Relaxed structures: Mg2Zn2S3Se

In Mg2Zn2S3Se, every Mg atom was replaced by Cd or Hg. Each began in the structure of Mg2Zn2S3Se, and the atoms and the lattice relaxed within its symmetry.

Mg2Zn2S3Se (P3m1), relaxed in PBE (our DFT code):
{"group": "P3m1", "cell": {"a": 3.987, "c": 13.069}, "sites": [["Mg", "1a", 0, 0, 0.5086], ["Mg", "1a", 0, 0, 0.9965], ["S", "1a", 0, 0, 0.1858], ["S", "1a", 0, 0, 0.6977], ["S", "1c", "2/3", "1/3", 0.9343], ["Se", "1b", "1/3", "2/3", 0.4311], ["Zn", "1b", "1/3", "2/3", 0.2417], ["Zn", "1c", "2/3", "1/3", 0.7543]]}

Mg2Zn2S3Se (P3m1), relaxed in r2SCAN (our DFT code):
{"group": "P3m1", "cell": {"a": 3.951, "c": 12.966}, "sites": [["Mg", "1a", 0, 0, 0.5084], ["Mg", "1a", 0, 0, 0.9969], ["S", "1a", 0, 0, 0.1863], ["S", "1a", 0, 0, 0.6977], ["S", "1c", "2/3", "1/3", 0.9339], ["Se", "1b", "1/3", "2/3", 0.4308], ["Zn", "1b", "1/3", "2/3", 0.242], ["Zn", "1c", "2/3", "1/3", 0.7541]]}

Cd2Zn2S3Se (P3m1), relaxed in PBE (our DFT code):
{"group": "P3m1", "cell": {"a": 4.046, "c": 13.456}, "sites": [["Cd", "1a", 0, 0, 0.5115], ["Cd", "1a", 0, 0, 0.9997], ["S", "1a", 0, 0, 0.1899], ["S", "1a", 0, 0, 0.7008], ["S", "1c", "2/3", "1/3", 0.9278], ["Se", "1b", "1/3", "2/3", 0.4255], ["Zn", "1b", "1/3", "2/3", 0.2417], ["Zn", "1c", "2/3", "1/3", 0.7531]]}

Cd2Zn2S3Se (P3m1), relaxed in r2SCAN (our DFT code):
{"group": "P3m1", "cell": {"a": 4.002, "c": 13.354}, "sites": [["Cd", "1a", 0, 0, 0.0003], ["Cd", "1a", 0, 0, 0.5118], ["S", "1a", 0, 0, 0.1902], ["S", "1a", 0, 0, 0.7009], ["S", "1c", "2/3", "1/3", 0.9272], ["Se", "1b", "1/3", "2/3", 0.4248], ["Zn", "1b", "1/3", "2/3", 0.2418], ["Zn", "1c", "2/3", "1/3", 0.753]]}

Hg2Zn2S3Se (P3m1), relaxed in PBE (our DFT code):
{"group": "P3m1", "cell": {"a": 4.058, "c": 13.577}, "sites": [["Hg", "1a", 0, 0, 0.0018], ["Hg", "1a", 0, 0, 0.5144], ["S", "1a", 0, 0, 0.1905], ["S", "1a", 0, 0, 0.7014], ["S", "1c", "2/3", "1/3", 0.9254], ["Se", "1b", "1/3", "2/3", 0.4233], ["Zn", "1b", "1/3", "2/3", 0.2407], ["Zn", "1c", "2/3", "1/3", 0.7525]]}

Hg2Zn2S3Se (P3m1), relaxed in r2SCAN (our DFT code):
{"group": "P3m1", "cell": {"a": 4.005, "c": 13.465}, "sites": [["Hg", "1a", 0, 0, 0.0029], ["Hg", "1a", 0, 0, 0.5149], ["S", "1a", 0, 0, 0.1906], ["S", "1a", 0, 0, 0.7013], ["S", "1c", "2/3", "1/3", 0.9246], ["Se", "1b", "1/3", "2/3", 0.4224], ["Zn", "1b", "1/3", "2/3", 0.2412], ["Zn", "1c", "2/3", "1/3", 0.7521]]}

Hg2Zn2S3Se (P3m1), relaxed in revPBE+D3(BJ) (CP2K):
{"group": "P3m1", "cell": {"a": 3.971, "c": 13.46}, "sites": [["Hg", "1a", 0, 0, 0.0038], ["Hg", "1a", 0, 0, 0.5162], ["S", "1a", 0, 0, 0.191], ["S", "1a", 0, 0, 0.702], ["S", "1c", "2/3", "1/3", 0.9236], ["Se", "1b", "1/3", "2/3", 0.4213], ["Zn", "1b", "1/3", "2/3", 0.2403], ["Zn", "1c", "2/3", "1/3", 0.7518]]}

Cd2Zn2S3Se (P3m1), held on the lattice of Mg2Zn2S3Se, relaxed in PBE (our DFT code):
{"group": "P3m1", "cell": {"a": 3.987, "c": 13.069}, "sites": [["Cd", "1a", 0, 0, 0.5119], ["Cd", "1a", 0, 0, 0.9998], ["S", "1a", 0, 0, 0.1912], ["S", "1a", 0, 0, 0.7023], ["S", "1c", "2/3", "1/3", 0.9282], ["Se", "1b", "1/3", "2/3", 0.4252], ["Zn", "1b", "1/3", "2/3", 0.2399], ["Zn", "1c", "2/3", "1/3", 0.7516]]}

Cd2Zn2S3Se (P3m1), held on the lattice of Mg2Zn2S3Se, relaxed in r2SCAN (our DFT code):
{"group": "P3m1", "cell": {"a": 3.951, "c": 12.967}, "sites": [["Cd", "1a", 0, 0, 0.0001], ["Cd", "1a", 0, 0, 0.512], ["S", "1a", 0, 0, 0.1916], ["S", "1a", 0, 0, 0.7025], ["S", "1c", "2/3", "1/3", 0.9278], ["Se", "1b", "1/3", "2/3", 0.4247], ["Zn", "1b", "1/3", "2/3", 0.2399], ["Zn", "1c", "2/3", "1/3", 0.7514]]}
